Relaxed structures: ZnCr2SnO6

In ZnCr2SnO6, one O atom in 24 (site 2 of 2) was replaced by N or F. All runs used one cell of 40 atoms, in which the atoms and the lattice relaxed.

ZnCr2SnO6 (R3), spin-polarized, relaxed in r2SCAN:
{"group": "R3", "cell": {"a": 5.137, "c": 13.728}, "sites": [["Cr", "3a", 0, 0, 0.2153], ["Cr", "3a", 0, 0, 0.7168], ["O", "9b", 0.0393, 0.6864, 0.788], ["O", "9b", 0.0472, 0.3567, 0.2862], ["Sn", "3a", 0, 0, 0.5113], ["Zn", "3a", 0, 0, 0.0004]]}

ZnCr2SnO6 (R3), spin-polarized, relaxed in PBEsol:
{"group": "R3", "cell": {"a": 5.131, "c": 13.625}, "sites": [["Cr", "3a", 0, 0, 0.283], ["Cr", "3a", 0, 0, 0.7838], ["O", "9b", 0.0202, 0.6429, 0.5455], ["O", "9b", 0.0223, 0.3813, 0.0467], ["Sn", "3a", 0, 0, 0.4902], ["Zn", "3a", 0, 0, 0]]}

N substituting for O (site 2 of 2) in ZnCr2SnO6 (R3), 1 in 24, spin-polarized, relaxed in r2SCAN:
40
Lattice="0.0011 5.9453 4.5812 -5.1231 -2.9637 4.5684 5.1287 -2.9657 4.5734" pbc="T T T"
O 0.707 -1.553 2.894
O -1.717 0.188 2.91
O 1.015 1.371 2.913
Cr -0.024 -0.028 3.938
Zn -5.116 -2.955 4.571
Zn 0.001 -2.969 4.607
Zn -2.556 1.502 4.578
N -0.94 -1.313 5.124
O -3.212 -3.052 5.211
O 1.904 -3.068 5.222
O 4.278 -1.268 5.227
O -3.578 -0.106 5.224
O 1.534 -0.093 5.239
O -0.668 1.401 5.234
O 1.708 3.195 5.227
O -1.029 4.364 5.228
Cr -2.467 -1.469 6.135
Cr 2.565 -1.474 6.199
Cr 0.005 2.995 6.206
Sn 0.001 0.047 6.724
O 0.702 -4.535 7.481
O -1.696 -2.779 7.478
O 0.977 -1.566 7.452
O -1.862 -0.079 7.491
O 3.269 -0.085 7.495
O -4.271 1.662 7.486
O 0.857 1.69 7.504
O -1.574 2.873 7.452
O 3.571 2.895 7.493
Cr 0.006 -2.958 8.462
Cr -2.562 1.5 8.46
Cr 2.574 1.499 8.468
Zn -2.567 -1.465 9.119
O -0.665 -1.593 9.802
O 1.708 0.222 9.791
O -1.032 1.366 9.793
Cr 0.001 -0.003 10.771
Sn 0.024 -2.984 11.296
Sn -2.555 1.506 11.281
Sn 2.567 1.501 11.289

N substituting for O (site 2 of 2) in ZnCr2SnO6 (R3), 1 in 24, spin-polarized, relaxed in PBEsol:
40
Lattice="-0.0023 5.9236 4.5465 -5.1229 -2.954 4.5392 5.1237 -2.9572 4.538" pbc="T T T"
O 0.683 -1.55 2.863
O -1.692 0.198 2.879
O 1.019 1.357 2.909
Cr -0.026 -0.051 3.891
Zn 5.12 -2.957 4.538
Zn -2.555 1.489 4.541
Zn -0.02 -2.921 4.581
N -0.926 -1.23 5.147
O -3.216 -3.031 5.173
O 1.893 -3.047 5.171
O 4.261 -1.264 5.176
O -3.586 -0.12 5.182
O 1.545 -0.115 5.177
O -0.666 1.408 5.179
O 1.695 3.187 5.187
O -1.038 4.332 5.182
Cr -2.499 -1.477 6.07
Cr 2.563 -1.469 6.135
Cr -0.003 2.967 6.142
Sn -0.008 0.002 6.688
O 0.677 -4.524 7.428
O -1.683 -2.757 7.415
O 1.037 -1.582 7.448
O 3.243 -0.081 7.432
O -4.262 1.679 7.437
O 0.854 1.682 7.439
O -1.549 2.852 7.428
O 3.578 2.857 7.436
O -1.9 -0.082 7.457
Cr 0.004 -2.951 8.399
Cr -2.562 1.489 8.394
Cr 2.553 1.487 8.397
Zn -2.571 -1.467 9.054
O -0.662 -1.58 9.725
O 1.695 0.222 9.723
O -1.037 1.366 9.716
Cr -0.003 0.001 10.677
Sn 0.014 -2.974 11.234
Sn -2.556 1.491 11.222
Sn 2.558 1.492 11.224

F substituting for O (site 2 of 2) in ZnCr2SnO6 (R3), 1 in 24, spin-polarized, relaxed in r2SCAN:
40
Lattice="0.001 5.9576 4.5959 -5.1802 -2.9956 4.6168 5.1371 -2.9696 4.585" pbc="T T T"
O 0.7 -1.592 2.922
O -1.753 0.165 2.944
O 1.012 1.471 2.943
Cr 0.014 0.03 3.865
Zn -2.596 1.471 4.613
Zn 2.551 1.48 4.605
O 1.89 -3.083 5.245
F -0.912 -1.397 5.232
O 4.273 -1.263 5.248
O 1.718 3.192 5.235
O -3.298 -3.103 5.275
O -3.65 -0.107 5.253
O 1.486 -0.121 5.276
O -0.698 1.343 5.277
O -1.039 4.368 5.259
Cr 2.55 -1.493 6.234
Cr -0.006 2.992 6.209
Cr -2.665 -1.5 6.29
Sn 0.012 0.057 6.792
O 0.673 -4.553 7.519
O 0.943 -1.583 7.488
O -1.863 -0.085 7.5
O 3.263 -0.087 7.524
O -4.315 1.665 7.527
O 0.891 1.699 7.516
O -1.565 2.892 7.539
O 3.593 2.903 7.513
O -1.779 -2.817 7.55
Cr -0.048 -2.983 8.51
Cr -2.606 1.482 8.513
Cr 2.603 1.494 8.51
Zn 0.057 2.836 9.078
Zn -0.044 -5.948 9.195
O -0.726 -1.589 9.847
O 1.698 0.216 9.838
O -1.067 1.382 9.848
Cr -0.028 0.002 10.833
Sn -0.059 -2.956 11.332
Sn -2.611 1.475 11.344
Sn 2.544 1.489 11.338

F substituting for O (site 2 of 2) in ZnCr2SnO6 (R3), 1 in 24, spin-polarized, relaxed in PBEsol:
40
Lattice="-0.0001 5.9606 4.5672 -5.1626 -2.9793 4.5659 5.1402 -2.9664 4.5491" pbc="T T T"
O 0.673 -1.576 2.909
O -1.717 0.197 2.918
O 1.013 1.433 2.93
Cr 0.024 0.039 3.838
Zn -2.587 1.482 4.579
Zn 2.563 1.49 4.59
F -0.933 -1.351 5.139
O -3.272 -3.081 5.218
O 1.91 -3.068 5.194
O 4.266 -1.255 5.202
O -3.637 -0.11 5.204
O 1.487 -0.121 5.22
O -0.676 1.358 5.217
O 1.71 3.201 5.194
O -1.032 4.366 5.213
Cr -0.003 3 6.146
Cr -2.658 -1.495 6.224
Cr 2.556 -1.484 6.168
Sn 0.019 0.071 6.78
O 0.973 -1.601 7.424
O -1.894 -0.079 7.441
O 0.665 -4.543 7.457
O -1.748 -2.777 7.475
O 3.238 -0.082 7.468
O -4.291 1.699 7.466
O 0.92 1.738 7.451
O -1.542 2.875 7.474
O 3.61 2.888 7.461
Cr -0.031 -2.97 8.431
Cr -2.596 1.497 8.438
Cr 2.611 1.504 8.444
Zn 0.071 2.847 9.013
Zn -0.022 -5.925 9.112
O -0.696 -1.564 9.751
O 1.704 0.232 9.752
O -1.05 1.388 9.757
Cr -0.009 0.02 10.73
Sn -0.044 -2.934 11.256
Sn -2.592 1.492 11.273
Sn 2.559 1.504 11.274
